Relaxed structures: Mg4SnSiO8

In Mg4SnSiO8, every Sn atom was replaced by Hf or Pb. Each began in the structure of Mg4SnSiO8, and the atoms and the lattice relaxed within its symmetry.

Mg4SnSiO8 (P3m1), relaxed in HSE06 (VASP):
{"group": "P3m1", "cell": {"a": 6.03, "c": 5.01}, "sites": [["Mg", "1b", "1/3", "2/3", 0.9623], ["Mg", "3d", 0.3256, 0.1628, 0.5082], ["O", "1a", 0, 0, 0.7454], ["O", "1c", "2/3", "1/3", 0.3313], ["O", "3d", 0.1422, 0.2845, 0.2166], ["O", "3d", 0.5056, 0.0112, 0.7528], ["Si", "1a", 0, 0, 0.0733], ["Sn", "1c", "2/3", "1/3", 0.9548]]}

Mg4SnSiO8 (P3m1), relaxed in rMS-RPBEl (VASP):
{"group": "P3m1", "cell": {"a": 6.123, "c": 5.063}, "sites": [["Mg", "1b", "1/3", "2/3", 0.9641], ["Mg", "3d", 0.3254, 0.1627, 0.5079], ["O", "1a", 0, 0, 0.7467], ["O", "1c", "2/3", "1/3", 0.332], ["O", "3d", 0.1417, 0.2834, 0.2173], ["O", "3d", 0.5052, 0.0105, 0.7515], ["Si", "1a", 0, 0, 0.0744], ["Sn", "1c", "2/3", "1/3", 0.9529]]}

Mg4HfSiO8 (P3m1), relaxed in PBEsol (GPAW):
{"group": "P3m1", "cell": {"a": 6.035, "c": 5.062}, "sites": [["Hf", "1c", "2/3", "1/3", 0.953], ["Mg", "1b", "1/3", "2/3", 0.9643], ["Mg", "3d", 0.3266, 0.1633, 0.5063], ["O", "1a", 0, 0, 0.7407], ["O", "1c", "2/3", "1/3", 0.3376], ["O", "3d", 0.1437, 0.2874, 0.2143], ["O", "3d", 0.5053, 0.0107, 0.7576], ["Si", "1a", 0, 0, 0.0698]]}

Mg4HfSiO8 (P3m1), relaxed in r2SCAN (VASP):
{"group": "P3m1", "cell": {"a": 6.01, "c": 5.036}, "sites": [["Hf", "1c", "2/3", "1/3", 0.9531], ["Mg", "1b", "1/3", "2/3", 0.9622], ["Mg", "3d", 0.3268, 0.1634, 0.5064], ["O", "1a", 0, 0, 0.743], ["O", "1c", "2/3", "1/3", 0.3365], ["O", "3d", 0.1429, 0.2858, 0.2142], ["O", "3d", 0.5058, 0.0117, 0.7576], ["Si", "1a", 0, 0, 0.0705]]}

Mg4HfSiO8 (P3m1), relaxed in rMS-RPBEl (VASP):
{"group": "P3m1", "cell": {"a": 6.119, "c": 5.082}, "sites": [["Hf", "1c", "2/3", "1/3", 0.9505], ["Mg", "1b", "1/3", "2/3", 0.9577], ["Mg", "3d", 0.3269, 0.1635, 0.5054], ["O", "1a", 0, 0, 0.7454], ["O", "1c", "2/3", "1/3", 0.3332], ["O", "3d", 0.1417, 0.2833, 0.2156], ["O", "3d", 0.5072, 0.0143, 0.7592], ["Si", "1a", 0, 0, 0.0728]]}

Mg4PbSiO8 (P3m1), unstable to distortion according to a learned potential, relaxed in HSE06 (VASP):
{"group": "P3m1", "cell": {"a": 6.058, "c": 5.074}, "sites": [["Mg", "1b", "1/3", "2/3", 0.956], ["Mg", "3d", 0.3236, 0.1618, 0.511], ["O", "1a", 0, 0, 0.7488], ["O", "1c", "2/3", "1/3", 0.3485], ["O", "3d", 0.1416, 0.2833, 0.2155], ["O", "3d", 0.5015, 0.003, 0.7434], ["Pb", "1c", "2/3", "1/3", 0.9628], ["Si", "1a", 0, 0, 0.0742]]}

Mg4PbSiO8 (P3m1), unstable to distortion according to a learned potential, relaxed in PBEsol (GPAW):
{"group": "P3m1", "cell": {"a": 6.061, "c": 5.096}, "sites": [["Mg", "1b", "1/3", "2/3", 0.9643], ["Mg", "3d", 0.3235, 0.1617, 0.5109], ["O", "1a", 0, 0, 0.7451], ["O", "1c", "2/3", "1/3", 0.3498], ["O", "3d", 0.1433, 0.2866, 0.2153], ["O", "3d", 0.5004, 0.0009, 0.7424], ["Pb", "1c", "2/3", "1/3", 0.963], ["Si", "1a", 0, 0, 0.0723]]}

Mg4PbSiO8 (P3m1), unstable to distortion according to a learned potential, relaxed in rMS-RPBEl (VASP):
{"group": "P3m1", "cell": {"a": 6.159, "c": 5.127}, "sites": [["Mg", "1b", "1/3", "2/3", 0.9579], ["Mg", "3d", 0.3232, 0.1616, 0.5107], ["O", "1a", 0, 0, 0.7505], ["O", "1c", "2/3", "1/3", 0.3499], ["O", "3d", 0.1409, 0.2819, 0.2166], ["O", "3d", 0.5006, 0.0012, 0.7411], ["Pb", "1c", "2/3", "1/3", 0.961], ["Si", "1a", 0, 0, 0.0757]]}
